Relaxed structures: Cd3S2Se

One point defect at a time was put into Cd3S2Se: Se-on-S antisite; Cd vacancy (site 1 of 2); Cd vacancy (site 2 of 2). The perfect cell has 30 atoms. Its lattice was held, and the atoms relaxed.

Cd3S2Se (Immm), relaxed in r2SCAN:
{"group": "Immm", "cell": {"a": 3.908, "b": 5.538, "c": 11.736}, "sites": [["Cd", "2a", 0, 0, 0], ["Cd", "4i", 0, 0, 0.3258], ["S", "4j", 0, 0.5, 0.3335], ["Se", "2d", 0, 0.5, 0]]}

Cd3S2Se (Immm), relaxed in PBEsol:
{"group": "Immm", "cell": {"a": 3.863, "b": 5.485, "c": 11.625}, "sites": [["Cd", "2a", 0, 0, 0], ["Cd", "4i", 0, 0, 0.3254], ["S", "4j", 0, 0.5, 0.3339], ["Se", "2d", 0, 0.5, 0]]}

A neutral Se-on-S antisite in Cd3S2Se (Immm), 30-atom cell, relaxed in r2SCAN:
30
Lattice="-5.8624 2.7692 -5.8681 5.8624 -2.7692 -5.8681 -7.8166 -5.5385 0" pbc="T T T"
Cd -7.768 -5.53 -11.695
S -5.873 -5.538 -9.779
S -1.954 0 -9.763
Cd -5.862 -2.769 -9.694
Cd -1.959 -2.759 -9.699
Cd -3.891 -5.475 -7.918
Cd -3.905 0.02 -7.908
Cd -0.003 -0.02 -7.908
S -7.807 -2.769 -7.821
S -3.918 -2.77 -7.821
S -0.025 -2.788 -7.824
Se -5.868 -5.539 -5.879
Se -1.952 -5.525 -5.858
Cd -9.765 -2.775 -5.864
Cd -5.862 -2.769 -5.87
Cd -1.959 -2.763 -5.864
Se -9.773 -0.014 -5.858
Se -5.857 0 -5.879
Se -1.954 0 -5.878
Cd 1.906 -2.778 -5.826
Cd -7.771 -5.527 -3.861
S -7.812 -2.754 -3.926
S -3.913 -2.785 -3.926
S 0.011 -2.77 -3.911
Cd -3.953 -0.012 -3.861
Cd -3.904 -5.549 -3.831
S -5.838 -5.52 -1.956
Cd -5.862 -2.769 -2.045
Cd -1.971 -2.833 -2.05
Se -1.954 0 -1.942

A neutral Se-on-S antisite in Cd3S2Se (Immm), 30-atom cell, relaxed in PBEsol:
30
Lattice="-5.7941 2.7425 -5.8125 5.7941 -2.7425 -5.8125 -7.7255 -5.4851 0" pbc="T T T"
Cd -7.675 -5.476 -11.581
Se -3.865 -2.756 -11.612
S -5.803 -5.487 -9.688
S -1.931 0 -9.67
Cd -5.794 -2.743 -9.595
Cd -1.936 -2.732 -9.603
Cd -3.842 -5.419 -7.848
Cd -3.86 0.022 -7.837
Cd -0.002 -0.022 -7.837
S -0.026 -2.767 -7.749
S -7.715 -2.743 -7.742
S -3.873 -2.742 -7.742
Se -5.799 -5.489 -5.829
Se -1.929 -5.472 -5.8
Cd 1.881 -2.752 -5.769
Cd -9.652 -2.749 -5.807
Cd -5.794 -2.743 -5.815
Cd -1.936 -2.736 -5.807
Se -5.789 0.004 -5.829
Se -1.931 0 -5.821
S -3.869 -2.759 -3.895
S -7.719 -2.726 -3.895
S 0.009 -2.741 -3.876
Cd -7.679 -5.473 -3.823
Cd -3.858 -5.496 -3.791
Cd -3.91 -0.012 -3.823
Cd -1.952 -2.808 -2.036
Cd -5.794 -2.743 -2.029
S -5.768 -5.461 -1.936
Se -1.931 0 -1.918

A neutral Cd vacancy (site 1 of 2) in Cd3S2Se (Immm), 30-atom cell, relaxed in r2SCAN:
{"group": "C2/m", "cell": {"a": 12.967, "b": 11.736, "c": 9.58, "beta": 119.4}, "sites": [["Cd", "4g", 0, 0.3178, 0], ["Cd", "4i", 0.1041, 0.5, 0.4061], ["Cd", "4i", 0.1972, 0, 0.8055], ["Cd", "8j", 0.0984, 0.1747, 0.3963], ["Cd", "8j", 0.2024, 0.3277, 0.8015], ["S", "4h", 0, 0.3336, 0.5], ["S", "8j", 0.103, 0.1745, 0.8906], ["S", "8j", 0.2015, 0.3342, 0.3028], ["Se", "2c", 0, 0, 0.5], ["Se", "4i", 0.0947, 0.5, 0.9018], ["Se", "4i", 0.2029, 0, 0.2992]]}

A neutral Cd vacancy (site 1 of 2) in Cd3S2Se (Immm), 30-atom cell, relaxed in PBEsol:
{"group": "C2/m", "cell": {"a": 12.821, "b": 11.625, "c": 9.475, "beta": 119.3}, "sites": [["Cd", "4g", 0, 0.3178, 0], ["Cd", "4i", 0.1049, 0.5, 0.4072], ["Cd", "4i", 0.1978, 0, 0.8055], ["Cd", "8j", 0.0985, 0.1751, 0.3971], ["Cd", "8j", 0.2023, 0.328, 0.801], ["S", "4h", 0, 0.3343, 0.5], ["S", "8j", 0.1029, 0.175, 0.8897], ["S", "8j", 0.2023, 0.3348, 0.304], ["Se", "2c", 0, 0, 0.5], ["Se", "4i", 0.0938, 0.5, 0.9022], ["Se", "4i", 0.2021, 0, 0.2972]]}

A neutral Cd vacancy (site 2 of 2) in Cd3S2Se (Immm), 30-atom cell, relaxed in r2SCAN:
29
Lattice="-5.8624 2.7692 -5.8681 5.8624 -2.7692 -5.8681 -7.8166 -5.5385 0" pbc="T T T"
S -5.973 -5.561 -9.888
S -1.96 -0.011 -9.773
Cd -5.868 -2.806 -9.681
Cd -1.993 -2.829 -9.644
Cd -7.77 -5.535 -7.927
Cd -3.932 0.012 -7.929
S -7.86 -2.76 -7.819
S 0 -2.769 -7.814
S -3.954 -2.616 -7.823
Cd -1.975 -8.288 -5.874
Cd -5.841 -2.789 -5.874
Cd -1.991 -2.784 -5.884
Cd 1.991 -2.755 -5.884
Se -1.947 -0.003 -5.88
Se -5.92 -5.566 -5.808
Se -1.896 -5.511 -5.808
Cd -9.771 -2.769 -5.782
Se -5.862 0 -5.822
S 0 -2.769 -3.954
S -7.706 -2.747 -4.02
S -3.902 -2.758 -3.905
Cd -7.811 -5.501 -3.813
Cd -3.908 -5.538 -3.84
Cd -3.87 0.06 -3.776
Cd -5.909 -2.773 -2.059
Cd -1.931 -2.782 -2.061
S -5.819 -5.548 -1.951
S -1.908 -0.154 -1.955
Se -3.915 -2.766 -0.012

A neutral Cd vacancy (site 2 of 2) in Cd3S2Se (Immm), 30-atom cell, relaxed in PBEsol:
29
Lattice="-5.7941 2.7425 -5.8125 5.7941 -2.7425 -5.8125 -7.7255 -5.4851 0" pbc="T T T"
S -5.908 -5.513 -9.803
S -1.938 -0.02 -9.683
Cd -5.796 -2.778 -9.588
Cd -1.968 -2.796 -9.554
Cd -7.68 -5.483 -7.852
Cd -3.889 0.021 -7.854
S -3.916 -2.584 -7.752
S -7.778 -2.738 -7.737
S 0 -2.743 -7.733
Cd -1.957 -8.208 -5.821
Cd -5.768 -2.762 -5.821
Cd -1.965 -2.754 -5.827
Cd 1.965 -2.731 -5.827
Se -5.794 0 -5.761
Se -1.927 -0.009 -5.837
Se -5.858 -5.516 -5.738
Se -1.867 -5.455 -5.738
Cd -9.657 -2.743 -5.733
S -7.612 -2.715 -3.991
S -3.856 -2.722 -3.87
S 0 -2.743 -3.916
Cd -3.863 -5.485 -3.799
Cd -7.723 -5.449 -3.775
Cd -3.826 0.053 -3.741
Cd -1.905 -2.763 -2.041
Cd -5.839 -2.745 -2.04
S -5.742 -5.49 -1.924
S -1.878 -0.159 -1.939
Se -3.867 -2.734 -0.024
